Trigonal Co2VSi6 from first principles

This crystal was modelled from Co2NiSi6 (P-3m1; itself made from CoSi2 by substitution) by replacing Ni by V.

How was it computed?
VASP relaxed the cell in PBE, with PBE PAW potentials (Si, V_sv, Co), a 500 eV cutoff, Gaussian smearing of 0.1 eV. A copy was also relaxed with the machine-learned potential PET-OMat-S.

Computing times, on virtual CPUs of a shared server
Method | k-points | One run
PBE (VASP) | 10×10×4 | 2.3 min on 1 CPU
PET-OMat-S | n/a | under 1 s on 1 CPU
One run is the wall time to compute the 9-atom cell from scratch, at fixed geometry with those k-points, plus any analysis of its bands, orbitals and charges, which differs between methods.

The density of states is a broadened average over interpolated bands, and can be 20% or more from the value at the Fermi level itself. The properties listed below are for a state with no moment on Co.

Where are the atoms?
The crystal is trigonal (P-3m1). Its primitive cell in JSON:
{"lattice_angstrom": [[3.6508, 0.0, 0.0], [-1.8254, 3.1617, 0.0], [0.0, 0.0, 10.6703]], "species": ["Si", "Si", "Si", "Si", "Si", "Si", "Co", "Co", "V"], "fractional": [[0.3333, 0.6667, 0.6336], [0.0, 0.0, 0.7567], [0.0, 0.0, 0.2433], [0.6667, 0.3333, 0.3664], [0.6667, 0.3333, 0.9344], [0.3333, 0.6667, 0.0656], [0.3333, 0.6667, 0.8462], [0.6667, 0.3333, 0.1538], [0.0, 0.0, 0.5]]}

What is known of its stability?
At 0 K, PET-OMat-S finds no imaginary vibration in a supercell of 36 atoms.

What does the calculation predict?
Property | PBE | PET-OMat-S
Formation energy (eV/atom) | −0.331 | −0.316
Volume per atom (Å³) | 13.68 | 13.68
Bulk modulus (GPa) | n/a | 144
Density of states at E_F (states/eV per atom) | 0.39 | n/a

It has no band gap in PBE, and the states at the Fermi level are mainly V d and Co d.